Relaxed structures: Cs2MgCl4

In Cs2MgCl4, a fraction x of the Cl atoms was replaced by Br. Every composition used one cell of 7 atoms with 4 of these sites, and the atoms and the lattice relaxed.

Cs2MgCl4 (I4/mmm), relaxed in HSE06 (our DFT code):
{"group": "I4/mmm", "cell": {"a": 5.131, "c": 17.019}, "sites": [["Cl", "4c", 0, 0.5, 0], ["Cl", "4e", 0, 0, 0.1465], ["Cs", "4e", 0, 0, 0.356], ["Mg", "2a", 0, 0, 0]]}

Cs2MgCl4 (I4/mmm), relaxed in PBEsol (our DFT code):
{"group": "I4/mmm", "cell": {"a": 5.054, "c": 16.72}, "sites": [["Cl", "4c", 0, 0.5, 0], ["Cl", "4e", 0, 0, 0.1487], ["Cs", "4e", 0, 0, 0.3563], ["Mg", "2a", 0, 0, 0]]}

Cs2MgCl4 (I4/mmm), relaxed in LDA (GPAW):
{"group": "I4/mmm", "cell": {"a": 4.947, "c": 16.374}, "sites": [["Cl", "4c", 0, 0.5, 0], ["Cl", "4e", 0, 0, 0.1503], ["Cs", "4e", 0, 0, 0.3553], ["Mg", "2a", 0, 0, 0]]}

Cs2MgCl4 (I4/mmm), relaxed in MS1 (VASP):
{"group": "I4/mmm", "cell": {"a": 5.15, "c": 17.09}, "sites": [["Cl", "4c", 0, 0.5, 0], ["Cl", "4e", 0, 0, 0.1461], ["Cs", "4e", 0, 0, 0.3554], ["Mg", "2a", 0, 0, 0]]}

Cs2MgCl4 (I4/mmm), relaxed in revPBE0 (our DFT code):
{"group": "I4/mmm", "cell": {"a": 5.214, "c": 17.31}, "sites": [["Cl", "4c", 0, 0.5, 0], ["Cl", "4e", 0, 0, 0.1447], ["Cs", "4e", 0, 0, 0.3572], ["Mg", "2a", 0, 0, 0]]}

Cs2MgBrCl3 (Immm), relaxed in PBEsol (our DFT code):
{"group": "Immm", "cell": {"a": 5.063, "b": 5.306, "c": 16.754}, "sites": [["Br", "2d", 0, 0.5, 0], ["Cl", "2b", 0, 0.5, 0.5], ["Cl", "4i", 0, 0, 0.1484], ["Cs", "4i", 0, 0, 0.3539], ["Mg", "2a", 0, 0, 0]]}

Cs2MgBrCl3 (Immm), relaxed in r2SCAN (our DFT code):
{"group": "Immm", "cell": {"a": 5.105, "b": 5.357, "c": 17.02}, "sites": [["Br", "2d", 0, 0.5, 0], ["Cl", "2b", 0, 0.5, 0.5], ["Cl", "4i", 0, 0, 0.1471], ["Cs", "4i", 0, 0, 0.3531], ["Mg", "2a", 0, 0, 0]]}

Cs2MgBrCl3 (Immm), relaxed in revPBE0 (our DFT code):
{"group": "Immm", "cell": {"a": 5.223, "b": 5.495, "c": 17.271}, "sites": [["Br", "2d", 0, 0.5, 0], ["Cl", "2b", 0, 0.5, 0.5], ["Cl", "4i", 0, 0, 0.1448], ["Cs", "4i", 0, 0, 0.3547], ["Mg", "2a", 0, 0, 0]]}

Cs2MgBr2Cl2 (I4/mmm), relaxed in PBEsol (our DFT code):
{"group": "I4/mmm", "cell": {"a": 5.113, "c": 17.429}, "sites": [["Br", "4e", 0, 0, 0.1522], ["Cl", "4c", 0, 0.5, 0], ["Cs", "4e", 0, 0, 0.3611], ["Mg", "2a", 0, 0, 0]]}

Cs2MgBr2Cl2 (I4/mmm), relaxed in r2SCAN (our DFT code):
{"group": "I4/mmm", "cell": {"a": 5.17, "c": 17.674}, "sites": [["Br", "4e", 0, 0, 0.1511], ["Cl", "4c", 0, 0.5, 0], ["Cs", "4e", 0, 0, 0.3606], ["Mg", "2a", 0, 0, 0]]}

Cs2MgBr2Cl2 (I4/mmm), relaxed in LDA (GPAW):
{"group": "I4/mmm", "cell": {"a": 5.013, "c": 17.018}, "sites": [["Br", "4e", 0, 0, 0.1542], ["Cl", "4c", 0, 0.5, 0], ["Cs", "4e", 0, 0, 0.3605], ["Mg", "2a", 0, 0, 0]]}

Cs2MgBr2Cl2 (I4/mmm), relaxed in MS1 (VASP):
{"group": "I4/mmm", "cell": {"a": 5.218, "c": 17.853}, "sites": [["Br", "4e", 0, 0, 0.1495], ["Cl", "4c", 0, 0.5, 0], ["Cs", "4e", 0, 0, 0.3603], ["Mg", "2a", 0, 0, 0]]}

Cs2MgBr2Cl2 (I4/mmm), relaxed in revPBE0 (our DFT code):
{"group": "I4/mmm", "cell": {"a": 5.269, "c": 18.19}, "sites": [["Br", "4e", 0, 0, 0.1473], ["Cl", "4c", 0, 0.5, 0], ["Cs", "4e", 0, 0, 0.3621], ["Mg", "2a", 0, 0, 0]]}

Cs2MgBr3Cl (Immm), relaxed in PBEsol (our DFT code):
{"group": "Immm", "cell": {"a": 5.085, "b": 5.356, "c": 17.53}, "sites": [["Br", "2d", 0, 0.5, 0], ["Br", "4i", 0, 0, 0.1518], ["Cl", "2b", 0, 0.5, 0.5], ["Cs", "4i", 0, 0, 0.3581], ["Mg", "2a", 0, 0, 0]]}

Cs2MgBr3Cl (Immm), relaxed in r2SCAN (our DFT code):
{"group": "Immm", "cell": {"a": 5.135, "b": 5.418, "c": 17.801}, "sites": [["Br", "2d", 0, 0.5, 0], ["Br", "4i", 0, 0, 0.1506], ["Cl", "2b", 0, 0.5, 0.5], ["Cs", "4i", 0, 0, 0.3575], ["Mg", "2a", 0, 0, 0]]}

Cs2MgBr3Cl (Immm), relaxed in revPBE0 (our DFT code):
{"group": "Immm", "cell": {"a": 5.232, "b": 5.541, "c": 18.225}, "sites": [["Br", "2d", 0, 0.5, 0], ["Br", "4i", 0, 0, 0.1474], ["Cl", "2b", 0, 0.5, 0.5], ["Cs", "4i", 0, 0, 0.359], ["Mg", "2a", 0, 0, 0]]}

Cs2MgBr4 (I4/mmm), relaxed in HSE06 (our DFT code):
{"group": "I4/mmm", "cell": {"a": 5.441, "c": 17.786}, "sites": [["Br", "4c", 0, 0.5, 0], ["Br", "4e", 0, 0, 0.1497], ["Cs", "4e", 0, 0, 0.3576], ["Mg", "2a", 0, 0, 0]]}

Cs2MgBr4 (I4/mmm), relaxed in PBEsol (our DFT code):
{"group": "I4/mmm", "cell": {"a": 5.354, "c": 17.456}, "sites": [["Br", "4c", 0, 0.5, 0], ["Br", "4e", 0, 0, 0.1519], ["Cs", "4e", 0, 0, 0.3578], ["Mg", "2a", 0, 0, 0]]}

Cs2MgBr4 (I4/mmm), relaxed in MS1 (VASP):
{"group": "I4/mmm", "cell": {"a": 5.467, "c": 17.878}, "sites": [["Br", "4c", 0, 0.5, 0], ["Br", "4e", 0, 0, 0.1495], ["Cs", "4e", 0, 0, 0.3569], ["Mg", "2a", 0, 0, 0]]}

Cs2MgBr4 (I4/mmm), relaxed in revPBE0 (our DFT code):
{"group": "I4/mmm", "cell": {"a": 5.533, "c": 18.079}, "sites": [["Br", "4c", 0, 0.5, 0], ["Br", "4e", 0, 0, 0.1479], ["Cs", "4e", 0, 0, 0.3586], ["Mg", "2a", 0, 0, 0]]}

Cs2MgBr4 (I4/mmm), relaxed in LDA (SIESTA):
{"group": "I4/mmm", "cell": {"a": 5.244, "c": 17.105}, "sites": [["Br", "4c", 0, 0.5, 0], ["Br", "4e", 0, 0, 0.1543], ["Cs", "4e", 0, 0, 0.3574], ["Mg", "2a", 0, 0, 0]]}
